Relaxed structures: ZrIr2Zn

One point defect at a time was put into ZrIr2Zn: Ir vacancy; Zn-on-Ir antisite. The perfect cell has 32 atoms. Its lattice was held, and the atoms relaxed.

A neutral Ir vacancy in ZrIr2Zn (Fm-3m), 32-atom cell, relaxed in r2SCAN:
{"group": "F-43m", "cell": {"a": 12.605}, "sites": [["Ir", "4b", 0, 0, 0.5], ["Ir", "4c", 0.25, 0.25, 0.25], ["Ir", "4d", 0.25, 0.25, 0.75], ["Ir", "24f", 0, 0, 0.2516], ["Ir", "24g", 0.0012, 0.25, 0.25], ["Zn", "16e", 0.1243, 0.1243, 0.8757], ["Zn", "16e", 0.1264, 0.1264, 0.3736], ["Zr", "16e", 0.1193, 0.3807, 0.3807], ["Zr", "16e", 0.1248, 0.1248, 0.6248]]}

A neutral Ir vacancy in ZrIr2Zn (Fm-3m), 32-atom cell, relaxed in PBEsol:
{"group": "F-43m", "cell": {"a": 12.534}, "sites": [["Ir", "4b", 0, 0, 0.5], ["Ir", "4c", 0.25, 0.25, 0.25], ["Ir", "4d", 0.25, 0.25, 0.75], ["Ir", "24f", 0, 0, 0.2521], ["Ir", "24g", 0.0014, 0.25, 0.25], ["Zn", "16e", 0.1239, 0.1239, 0.8761], ["Zn", "16e", 0.1263, 0.1263, 0.3737], ["Zr", "16e", 0.1191, 0.1191, 0.1191], ["Zr", "16e", 0.125, 0.125, 0.625]]}

A neutral Ir vacancy in ZrIr2Zn (Fm-3m), 32-atom cell, relaxed in r2SCAN+SOC:
{"group": "F-43m", "cell": {"a": 12.609}, "sites": [["Ir", "4b", 0, 0, 0.5], ["Ir", "4c", 0.25, 0.25, 0.25], ["Ir", "4d", 0.25, 0.25, 0.75], ["Ir", "24f", 0, 0, 0.2519], ["Ir", "24g", 0.0014, 0.25, 0.25], ["Zn", "16e", 0.1243, 0.1243, 0.8757], ["Zn", "16e", 0.1264, 0.1264, 0.3736], ["Zr", "16e", 0.1191, 0.1191, 0.1191], ["Zr", "16e", 0.1249, 0.1249, 0.6249]]}

A neutral Zn-on-Ir antisite in ZrIr2Zn (Fm-3m), 32-atom cell, relaxed in r2SCAN:
{"group": "F-43m", "cell": {"a": 12.605}, "sites": [["Ir", "4b", 0, 0, 0.5], ["Ir", "4c", 0.25, 0.25, 0.25], ["Ir", "4d", 0.25, 0.25, 0.75], ["Ir", "24f", 0, 0, 0.2487], ["Ir", "24g", 0.0004, 0.25, 0.75], ["Zn", "4a", 0, 0, 0], ["Zn", "16e", 0.1242, 0.1242, 0.8758], ["Zn", "16e", 0.1242, 0.1242, 0.3758], ["Zr", "16e", 0.1244, 0.1244, 0.6244], ["Zr", "16e", 0.1257, 0.1257, 0.1257]]}

A neutral Zn-on-Ir antisite in ZrIr2Zn (Fm-3m), 32-atom cell, relaxed in PBEsol:
{"group": "F-43m", "cell": {"a": 12.534}, "sites": [["Ir", "4b", 0, 0, 0.5], ["Ir", "4c", 0.25, 0.25, 0.25], ["Ir", "4d", 0.25, 0.25, 0.75], ["Ir", "24f", 0, 0, 0.249], ["Ir", "24g", 0.0004, 0.25, 0.75], ["Zn", "4a", 0, 0, 0], ["Zn", "16e", 0.1241, 0.1241, 0.8759], ["Zn", "16e", 0.1243, 0.1243, 0.3757], ["Zr", "16e", 0.1245, 0.1245, 0.6245], ["Zr", "16e", 0.1257, 0.1257, 0.1257]]}

A neutral Zn-on-Ir antisite in ZrIr2Zn (Fm-3m), 32-atom cell, relaxed in r2SCAN+SOC:
{"group": "F-43m", "cell": {"a": 12.609}, "sites": [["Ir", "4b", 0, 0, 0.5], ["Ir", "4c", 0.25, 0.25, 0.25], ["Ir", "4d", 0.25, 0.25, 0.75], ["Ir", "24f", 0, 0, 0.2489], ["Ir", "24g", 0.0004, 0.25, 0.75], ["Zn", "4a", 0, 0, 0], ["Zn", "16e", 0.1242, 0.1242, 0.8758], ["Zn", "16e", 0.1242, 0.1242, 0.3758], ["Zr", "16e", 0.1244, 0.1244, 0.6244], ["Zr", "16e", 0.1256, 0.1256, 0.1256]]}
